Relaxed structures: In3AlGaP5

Films of In3AlGaP5 with (010) faces were cut to different thicknesses. Each has the bulk's composition, and bare surfaces. Indices refer to the conventional cell of the ordered crystal (Cm). The in-plane lattice was held at the bulk's, and all atoms relaxed.

The (010) surface of In3AlGaP5 (Cm), 4.0 Å film, relaxed in PBEsol:
20
Lattice="20.148 0 0 -0.003 5.7126 0 0 0 15.0149" pbc="T T F"
P 18.069 2.938 6.09
P 2.078 2.952 6.081
P 6.249 3.157 6.339
P 13.897 3.161 6.342
P 10.067 3.167 6.578
In -0.002 4.022 6.98
In 16.101 4.07 7.149
In 4.048 4.067 7.16
Ga 8.094 4.088 7.407
Al 12.046 4.081 7.424
Al 1.973 1.224 7.591
Ga 18.169 1.231 7.608
In 6.028 1.214 7.866
In 14.123 1.211 7.855
In 10.074 1.166 8.035
P 20.142 0.311 8.437
P 3.825 0.305 8.672
P 16.324 0.3 8.676
P 7.997 0.082 8.925
P 12.154 0.096 8.934

The (010) surface of In3AlGaP5 (Cm), 6.0 Å film, relaxed in PBEsol:
30
Lattice="20.148 0 0 -0.003 5.7126 0 0 0 17.0299" pbc="T T F"
P 6.235 2.907 6.225
P 13.917 2.907 6.225
P 18.095 2.71 6.344
P 10.067 2.947 6.277
P 2.044 2.723 6.356
In 4.099 4.088 6.823
In 16.05 4.098 6.809
In 20.14 4.082 6.843
Ga 8.128 4.061 6.896
Al 12.017 4.059 6.902
P 8.069 0.057 8.515
P 12.089 0.063 8.515
P 3.942 0.284 8.515
P 16.203 0.282 8.515
P 20.142 0.316 8.515
In 10.076 1.644 8.515
Al 1.988 1.679 8.515
In 6.09 1.681 8.515
In 14.064 1.695 8.515
Ga 18.154 1.68 8.515
Ga 8.128 4.061 10.134
Al 12.017 4.059 10.128
In 4.099 4.088 10.207
In 16.05 4.098 10.221
In 20.14 4.082 10.186
P 2.044 2.723 10.674
P 18.095 2.71 10.686
P 6.235 2.907 10.805
P 10.067 2.947 10.753
P 13.917 2.907 10.805

The (010) surface of In3AlGaP5 (Cm), 8.1 Å film, relaxed in PBEsol:
40
Lattice="20.148 0 0 -0.003 5.7126 0 0 0 19.0448" pbc="T T F"
P 2.058 2.714 6.245
P 6.272 2.927 6.244
P 13.88 2.924 6.245
P 18.083 2.696 6.253
P 10.067 2.964 6.379
In 4.1 4.015 6.904
In 16.047 4.019 6.897
In 20.142 3.996 6.865
Ga 8.13 4.031 7.094
Al 12.016 4.021 7.106
Al 1.984 1.57 8.304
Ga 18.161 1.557 8.318
P -0.001 0.242 8.435
In 6.078 1.579 8.405
In 14.075 1.586 8.406
P 3.925 0.217 8.512
P 16.218 0.212 8.517
In 10.072 1.561 8.506
P 8.06 0.005 8.697
P 12.091 0.008 8.706
P 2.015 2.865 10.338
P 18.133 2.861 10.348
P 6.143 3.069 10.527
P 13.998 3.073 10.533
In -0.004 4.418 10.539
P 10.071 3.098 10.61
In 3.999 4.442 10.639
In 16.15 4.435 10.64
Ga 8.086 4.413 10.727
Al 12.056 4.426 10.741
Al 1.943 1.165 11.938
Ga 18.205 1.174 11.95
In 5.974 1.163 12.147
In 14.176 1.158 12.14
In 10.069 1.14 12.18
P 20.142 0.107 12.666
P 3.808 0.068 12.8
P 16.348 0.071 12.801
P 8.007 5.552 12.792
P 12.131 5.571 12.8
